Relaxed structures: ZnS

The outermost plane of S on both faces of a (10-10) film of ZnS was replaced by O, Se or Te. The film has 12 atoms in its cell. They relaxed, at the in-plane lattice that an earlier step gave it.

A (10-10) film of ZnS, about 10 Å thick, relaxed in PBEsol (GPAW):
12
Lattice="3.7808 0 0 0 6.2061 0 0 0 20.6452" pbc="T T F"
S 1.89 3.844 6.325
Zn 1.89 5.926 7.031
Zn 0 3.217 7.464
S 0 0.845 7.619
S 0 3.944 9.721
Zn 0 0.067 9.846
Zn 1.89 3.17 10.799
S 1.89 0.841 10.924
S 1.89 3.948 13.026
Zn 1.89 0.114 13.181
Zn 0 2.823 13.614
S 0 0.741 14.321

A (10-10) film of ZnS, about 10 Å thick, with O for the outermost S, relaxed in PBEsol (GPAW):
12
Lattice="3.7808 0 0 0 6.2061 0 0 0 20.9973" pbc="T T F"
O 1.89 3.864 7.261
Zn 1.89 5.717 7.399
S 0 0.801 7.654
Zn 0 3.249 7.721
Zn 0 0.174 9.952
S 0 4.037 9.981
S 1.89 0.934 11.016
Zn 1.89 3.277 11.046
Zn 1.89 0.146 13.276
S 1.89 3.904 13.344
Zn 0 2.614 13.598
O 0 0.761 13.736

A (10-10) film of ZnS, about 10 Å thick, with Se for the outermost S, relaxed in PBEsol (GPAW):
12
Lattice="3.7808 0 0 0 6.2061 0 0 0 20.9973" pbc="T T F"
Se 1.89 3.83 6.283
Zn 1.89 5.964 7.175
Zn 0 3.211 7.628
S 0 0.849 7.83
S 0 3.934 9.875
Zn 0 0.053 10.041
Zn 1.89 3.156 10.956
S 1.89 0.831 11.123
S 1.89 3.952 13.167
Zn 1.89 0.108 13.369
Zn 0 2.861 13.822
Se 0 0.727 14.714

A (10-10) film of ZnS, about 10 Å thick, with Te for the outermost S, relaxed in PBEsol (GPAW):
12
Lattice="3.7808 0 0 0 6.2061 0 0 0 20.9973" pbc="T T F"
Te 1.89 3.815 5.991
Zn 1.89 6.027 7.125
Zn 0 3.197 7.61
S 0 0.852 7.879
S 0 3.92 9.844
Zn 0 0.031 10.07
Zn 1.89 3.134 10.927
S 1.89 0.817 11.153
S 1.89 3.955 13.119
Zn 1.89 0.094 13.388
Zn 0 2.924 13.873
Te 0 0.712 15.006
